Relaxed structures: KNaNb2O6

In KNaNb2O6, every Nb atom was replaced by P, Sb or Bi. Each began in the structure of KNaNb2O6, and the atoms and the lattice relaxed within its symmetry.

KNaBi2O6 (R3), held on the lattice of KNaNb2O6, relaxed in PBE (Quantum ESPRESSO) (doubtful: the result may have an error that comes from the set-up or the analysis):
{"group": "R3", "cell": {"a": 5.449, "c": 16.892}, "sites": [["Bi", "3a", 0, 0, 0.1576], ["Bi", "3a", 0, 0, 0.8397], ["K", "3a", 0, 0, 0.6401], ["Na", "3a", 0, 0, 0.3548], ["O", "9b", 0.0125, 0.6486, 0.4284], ["O", "9b", 0.0807, 0.348, 0.9075]]}
